Relaxed structures: Cu2ZnSnSe4

In Cu2ZnSnSe4, one Cu atom in 8 was replaced by Ni, Hg or Pb. All runs used one cell of 32 atoms, in which the atoms and the lattice relaxed.

Cu2ZnSnSe4 (I-42m), relaxed in PBEsol (GPAW):
{"group": "I-42m", "cell": {"a": 5.672, "c": 11.306}, "sites": [["Cu", "4d", 0, 0.5, 0.25], ["Se", "8i", 0.2399, 0.2399, 0.8645], ["Sn", "2b", 0, 0, 0.5], ["Zn", "2a", 0, 0, 0]]}

Ni substituting for Cu in Cu2ZnSnSe4 (I-42m), 1 in 8, relaxed in PBEsol (GPAW):
{"group": "I-4", "cell": {"a": 7.982, "c": 22.729}, "sites": [["Cu", "2a", 0, 0, 0], ["Cu", "2b", 0, 0, 0.5], ["Cu", "2c", 0, 0.5, 0.25], ["Cu", "4e", 0, 0, 0.2513], ["Cu", "4f", 0, 0.5, 0], ["Ni", "2d", 0, 0.5, 0.75], ["Se", "8g", 0.0093, 0.7504, 0.193], ["Se", "8g", 0.01, 0.25, 0.9425], ["Se", "8g", 0.0123, 0.7426, 0.6949], ["Se", "8g", 0.014, 0.2499, 0.4427], ["Sn", "8g", 0.2476, 0.248, 0.625], ["Zn", "8g", 0.248, 0.2495, 0.8743]]}

Hg substituting for Cu in Cu2ZnSnSe4 (I-42m), 1 in 8, relaxed in PBEsol (GPAW):
{"group": "I-4", "cell": {"a": 8.118, "c": 22.733}, "sites": [["Cu", "2a", 0, 0, 0], ["Cu", "2b", 0, 0, 0.5], ["Cu", "2c", 0, 0.5, 0.25], ["Cu", "4e", 0, 0, 0.2459], ["Cu", "4f", 0, 0.5, 0.5017], ["Hg", "2d", 0, 0.5, 0.75], ["Se", "8g", 0.0116, 0.2519, 0.4453], ["Se", "8g", 0.013, 0.2489, 0.9434], ["Se", "8g", 0.0133, 0.772, 0.6867], ["Se", "8g", 0.0137, 0.7478, 0.1927], ["Sn", "8g", 0.243, 0.2513, 0.1225], ["Zn", "8g", 0.2426, 0.7478, 0.1221]]}

Pb substituting for Cu in Cu2ZnSnSe4 (I-42m), 1 in 8, relaxed in PBEsol (GPAW):
{"group": "I-4", "cell": {"a": 8.141, "c": 23.026}, "sites": [["Cu", "2a", 0, 0, 0], ["Cu", "2b", 0, 0, 0.5], ["Cu", "2c", 0, 0.5, 0.25], ["Cu", "4e", 0, 0, 0.2443], ["Cu", "4f", 0, 0.5, 0.5052], ["Pb", "2d", 0, 0.5, 0.75], ["Se", "8g", 0.0116, 0.2465, 0.9427], ["Se", "8g", 0.0123, 0.2557, 0.448], ["Se", "8g", 0.0124, 0.7899, 0.6802], ["Se", "8g", 0.014, 0.7465, 0.1921], ["Sn", "8g", 0.2399, 0.2562, 0.1206], ["Zn", "8g", 0.239, 0.7451, 0.1201]]}
